Relaxed structures: SrI2

Films of SrI2 with (010) faces were cut to different thicknesses. Each has the bulk's composition, and bare surfaces. The in-plane lattice was held at the bulk's, and all atoms relaxed.

SrI2 (Pbca), relaxed in HSE06:
{"group": "Pbca", "cell": {"a": 8.002, "b": 15.595, "c": 8.266}, "sites": [["I", "8c", 0.0035, 0.5302, 0.235], ["I", "8c", 0.1485, 0.2056, 0.8871], ["Sr", "8c", 0.2274, 0.6114, 0.5485]]}

SrI2 (Pbca), relaxed in PBEsol:
{"group": "Pbca", "cell": {"a": 7.836, "b": 15.104, "c": 8.18}, "sites": [["I", "8c", 0.0056, 0.5346, 0.2309], ["I", "8c", 0.1611, 0.2013, 0.8952], ["Sr", "8c", 0.2247, 0.6096, 0.5514]]}

SrI2 (Pbca), relaxed in r2SCAN:
{"group": "Pbca", "cell": {"a": 7.984, "b": 15.474, "c": 8.296}, "sites": [["I", "8c", 0.0051, 0.5328, 0.233], ["I", "8c", 0.1571, 0.2038, 0.8908], ["Sr", "8c", 0.225, 0.6104, 0.5502]]}

SrI2 (Pbca), relaxed in r2SCAN+D3(BJ)-ATM:
{"group": "Pbca", "cell": {"a": 7.922, "b": 15.274, "c": 8.27}, "sites": [["I", "8c", 0.0062, 0.5349, 0.2311], ["I", "8c", 0.1631, 0.2022, 0.8938], ["Sr", "8c", 0.2232, 0.6097, 0.5513]]}

The (010) surface of SrI2 (Pbca), 7.6 Å film, relaxed in HSE06:
12
Lattice="8.2656 0 0 0 8.0007 0 0 0 19.1367" pbc="T T F"
I 2.933 2.993 7.327
I 1.2 6.993 7.327
I 5.785 0.032 8.048
I 6.614 4.033 8.048
Sr 0.471 1.768 8.94
Sr 3.662 5.768 8.94
Sr 4.604 2.233 10.197
Sr 7.795 6.233 10.197
I 1.652 3.968 11.089
I 2.481 7.968 11.089
I 7.066 1.007 11.81
I 5.333 5.008 11.81

The (010) surface of SrI2 (Pbca), 7.6 Å film, relaxed in PBEsol:
12
Lattice="8.1727 0 0 0 7.8377 0 0 0 19.1367" pbc="T T F"
I 2.907 2.901 7.339
I 1.179 6.82 7.339
I 5.737 0.05 8.066
I 6.522 3.969 8.066
Sr 0.453 1.725 8.936
Sr 3.633 5.644 8.936
Sr 4.54 2.194 10.2
Sr 7.719 6.112 10.2
I 1.651 3.869 11.071
I 2.436 7.788 11.071
I 6.994 1.018 11.798
I 5.265 4.937 11.798

The (010) surface of SrI2 (Pbca), 7.6 Å film, relaxed in r2SCAN:
12
Lattice="8.2958 0 0 0 7.9834 0 0 0 19.1367" pbc="T T F"
I 2.934 2.983 7.318
I 1.214 6.975 7.318
I 5.805 0.033 8.041
I 6.639 4.025 8.041
Sr 0.468 1.762 8.938
Sr 3.68 5.754 8.938
Sr 4.616 2.23 10.198
Sr 7.827 6.221 10.198
I 1.657 3.959 11.095
I 2.491 7.95 11.095
I 7.082 1.009 11.819
I 5.362 5 11.819

The (010) surface of SrI2 (Pbca), 15.2 Å film, relaxed in HSE06:
24
Lattice="8.2656 0 0 0 8.0007 0 0 0 26.7157" pbc="T T F"
I 2.981 3.067 6.208
I 1.152 7.067 6.208
Sr 0.603 1.737 7.896
Sr 3.53 5.737 7.896
I 6.341 3.972 8.9
I 6.058 7.972 8.9
I 1.905 3.89 10.155
I 2.228 7.89 10.155
Sr 4.599 2.143 11.189
Sr 7.799 6.144 11.189
I 7.38 1.193 12.626
I 5.018 5.193 12.626
I 3.247 1.193 14.09
I 0.885 5.193 14.09
Sr 0.466 2.143 15.527
Sr 3.666 6.144 15.527
I 6.038 3.89 16.561
I 6.361 7.89 16.561
I 2.208 3.972 17.815
I 1.925 7.972 17.815
Sr 4.736 1.737 18.82
Sr 7.663 5.737 18.82
I 7.113 3.067 20.508
I 5.285 7.067 20.508

The (010) surface of SrI2 (Pbca), 15.2 Å film, relaxed in PBEsol:
24
Lattice="8.1727 0 0 0 7.8377 0 0 0 26.7157" pbc="T T F"
I 3.039 2.885 6.492
I 1.048 6.804 6.492
Sr 0.588 1.683 8.096
Sr 3.498 5.602 8.096
I 6.307 3.915 8.987
I 5.952 7.834 8.987
I 1.853 3.809 10.315
I 2.233 7.728 10.315
Sr 4.559 2.128 11.227
Sr 7.7 6.047 11.227
I 7.346 1.255 12.598
I 4.913 5.174 12.598
I 3.26 1.255 14.118
I 0.827 5.174 14.118
Sr 0.472 2.128 15.489
Sr 3.614 6.047 15.489
I 5.94 3.809 16.401
I 6.319 7.728 16.401
I 2.221 3.915 17.728
I 1.866 7.834 17.728
Sr 4.675 1.683 18.619
Sr 7.584 5.602 18.619
I 7.125 2.885 20.224
I 5.134 6.804 20.224

The (010) surface of SrI2 (Pbca), 15.2 Å film, relaxed in r2SCAN:
24
Lattice="8.2958 0 0 0 7.9834 0 0 0 26.7157" pbc="T T F"
I 3.034 2.995 6.277
I 1.114 6.987 6.277
Sr 0.6 1.72 7.936
Sr 3.548 5.712 7.936
I 6.38 3.975 8.899
I 6.063 7.967 8.899
I 1.9 3.88 10.197
I 2.247 7.871 10.197
Sr 4.618 2.156 11.188
Sr 7.826 6.147 11.188
I 7.42 1.241 12.614
I 5.024 5.233 12.614
I 3.272 1.241 14.101
I 0.876 5.233 14.101
Sr 0.47 2.156 15.527
Sr 3.678 6.147 15.527
I 6.048 3.88 16.519
I 6.395 7.871 16.519
I 2.233 3.975 17.817
I 1.915 7.967 17.817
Sr 4.747 1.72 18.779
Sr 7.696 5.712 18.779
I 7.182 2.995 20.439
I 5.262 6.987 20.439

The (010) surface of SrI2 (Pbca), 22.7 Å film, relaxed in HSE06:
36
Lattice="8.2656 0 0 0 8.0007 0 0 0 34.2947" pbc="T T F"
I 2.976 3.066 6.128
I 1.157 7.066 6.128
Sr 0.604 1.73 7.819
Sr 3.529 5.731 7.819
I 6.341 3.96 8.823
I 6.058 7.96 8.823
I 1.909 3.881 10.078
I 2.224 7.881 10.078
Sr 4.595 2.128 11.108
Sr 7.804 6.128 11.108
I 7.355 1.158 12.567
I 5.044 5.158 12.567
I 3.242 1.238 14.001
I 0.891 5.238 14.001
Sr 0.413 2.195 15.426
Sr 3.72 6.196 15.426
I 6.064 3.964 16.663
I 6.334 7.964 16.663
I 1.931 0.036 17.632
I 2.201 4.037 17.632
Sr 4.545 1.805 18.868
Sr 7.853 5.806 18.868
I 7.375 2.762 20.294
I 5.024 6.763 20.294
I 3.222 2.842 21.728
I 0.911 6.843 21.728
Sr 0.462 1.872 23.187
Sr 3.671 5.873 23.187
I 6.042 0.119 24.216
I 6.357 4.12 24.216
I 2.208 0.041 25.472
I 1.925 4.041 25.472
Sr 4.736 2.27 26.475
Sr 7.662 6.27 26.475
I 7.108 0.935 28.167
I 5.29 4.935 28.167

The (010) surface of SrI2 (Pbca), 22.7 Å film, relaxed in PBEsol:
36
Lattice="8.1727 0 0 0 7.8377 0 0 0 34.2947" pbc="T T F"
I 3.037 2.87 6.505
I 1.049 6.789 6.505
Sr 0.589 1.666 8.113
Sr 3.497 5.585 8.113
I 6.305 3.895 9.006
I 5.954 7.814 9.006
I 1.855 3.79 10.334
I 2.231 7.709 10.334
Sr 4.555 2.104 11.244
Sr 7.704 6.023 11.244
I 7.324 1.213 12.639
I 4.935 5.132 12.639
I 3.259 1.292 14.135
I 0.828 5.211 14.135
Sr 0.426 2.166 15.494
Sr 3.66 6.085 15.494
I 5.969 3.871 16.622
I 6.29 7.79 16.622
I 1.882 0.048 17.673
I 2.204 3.967 17.673
Sr 4.513 1.753 18.801
Sr 7.747 5.671 18.801
I 7.345 2.627 20.159
I 4.914 6.546 20.159
I 3.237 2.706 21.656
I 0.849 6.625 21.656
Sr 0.469 1.815 23.051
Sr 3.618 5.733 23.051
I 5.942 0.128 23.961
I 6.317 4.047 23.961
I 2.219 0.024 25.289
I 1.868 3.943 25.289
Sr 4.676 2.253 26.182
Sr 7.583 6.171 26.182
I 7.123 1.048 27.789
I 5.136 4.967 27.789

The (010) surface of SrI2 (Pbca), 22.7 Å film, relaxed in r2SCAN:
36
Lattice="8.2958 0 0 0 7.9834 0 0 0 34.2947" pbc="T T F"
I 3.033 2.985 6.201
I 1.115 6.977 6.201
Sr 0.6 1.709 7.861
Sr 3.548 5.701 7.861
I 6.38 3.962 8.825
I 6.064 7.954 8.825
I 1.903 3.868 10.123
I 2.245 7.86 10.123
Sr 4.614 2.14 11.112
Sr 7.83 6.132 11.112
I 7.398 1.208 12.561
I 5.046 5.199 12.561
I 3.27 1.282 14.022
I 0.878 5.274 14.022
Sr 0.422 2.201 15.439
Sr 3.726 6.193 15.439
I 6.077 3.948 16.637
I 6.367 7.94 16.637
I 1.929 0.044 17.658
I 2.219 4.035 17.658
Sr 4.57 1.791 18.856
Sr 7.874 5.782 18.856
I 7.418 2.71 20.273
I 5.026 6.701 20.273
I 3.25 2.784 21.733
I 0.898 6.776 21.733
Sr 0.466 1.852 23.183
Sr 3.682 5.843 23.183
I 6.051 0.123 24.172
I 6.393 4.115 24.172
I 2.232 0.03 25.47
I 1.916 4.021 25.47
Sr 4.748 2.282 26.434
Sr 7.696 6.274 26.434
I 7.181 1.006 28.094
I 5.263 4.998 28.094

The (010) surface of SrI2 (Pbca), 22.7 Å film, relaxed in r2SCAN+D3(BJ)-ATM:
36
Lattice="8.2706 0 0 0 7.9225 0 0 0 34.2947" pbc="T T F"
I 3.079 2.896 6.352
I 1.057 6.857 6.352
Sr 0.592 1.689 7.972
Sr 3.543 5.65 7.972
I 6.379 3.947 8.899
I 6.027 7.909 8.899
I 1.885 3.84 10.228
I 2.251 7.801 10.228
Sr 4.603 2.142 11.174
Sr 7.803 6.104 11.174
I 7.392 1.242 12.597
I 5.013 5.204 12.597
I 3.28 1.314 14.079
I 0.855 5.275 14.079
Sr 0.429 2.196 15.47
Sr 3.706 6.158 15.47
I 6.045 3.91 16.614
I 6.361 7.871 16.614
I 1.909 0.051 17.681
I 2.226 4.012 17.681
Sr 4.564 1.765 18.825
Sr 7.842 5.726 18.825
I 7.416 2.647 20.215
I 4.99 6.609 20.215
I 3.257 2.719 21.697
I 0.878 6.68 21.697
Sr 0.467 1.819 23.121
Sr 3.668 5.78 23.121
I 6.02 0.121 24.067
I 6.386 4.083 24.067
I 2.244 0.014 25.396
I 1.891 3.975 25.396
Sr 4.727 2.273 26.323
Sr 7.678 6.234 26.323
I 7.214 1.066 27.942
I 5.192 5.027 27.942
